Triclinic Ag5Si2 from first principles

This crystal was modelled from Ag5Al2 (P-1) by replacing Al by Si.

Method
PBEsol: plane-wave DFT (VASP), gave the structure

Computing times, on virtual CPUs of a shared Intel Xeon server
Method | k-points | One run
PBEsol (VASP) | 8×8×7 | 2.2 min on 2 CPUs
One run is the wall time to compute the 7-atom cell from scratch, at fixed geometry with those k-points, plus any analysis of its bands, orbitals and charges, which differs between methods.

The density of states is a broadened average over interpolated bands, and can be 20% or more from the value at the Fermi level itself.

Properties
Method | Formation energy (eV/atom) | Volume per atom (Å³) | Density of states at E_F (states/eV per atom)
PBEsol | 0.146 | 16.06 | 0.31

It has no band gap in PBEsol. The machine-learned potential PET-OMat-S has no result, as it relaxes the crystal to another structure.

Stability
In PBEsol it is unstable against its elements.

Structure
data_Ag5Si2
_symmetry_space_group_name_H-M 'P-1'
_symmetry_Int_Tables_number 2
_cell_length_a 4.856
_cell_length_b 4.877
_cell_length_c 5.019
_cell_angle_alpha 99.49
_cell_angle_beta 100.85
_cell_angle_gamma 100.18
loop_
_atom_site_label
_atom_site_fract_x
_atom_site_fract_y
_atom_site_fract_z
Si1 0.1434 0.5783 0.2768
Ag1 0 0 0
Ag2 0.2887 0.1492 0.5619
Ag3 0.5901 0.2932 0.145